Relaxed structures: WCo3PtNi3

In WCo3PtNi3, every Ni atom was replaced by Fe or Pd. Each began in the structure of WCo3PtNi3, and the atoms and the lattice relaxed within its symmetry.

WCo3PtPd3 (P-4m2), held on the lattice of WCo3PtNi3, spin-polarized, relaxed in PBEsol (VASP):
{"group": "P-4m2", "cell": {"a": 3.573, "c": 7.191}, "sites": [["Co", "1c", 0.5, 0.5, 0.5], ["Co", "2g", 0, 0.5, 0.735], ["Pd", "1b", 0.5, 0.5, 0], ["Pd", "2g", 0, 0.5, 0.2601], ["Pt", "1a", 0, 0, 0], ["W", "1d", 0, 0, 0.5]]}
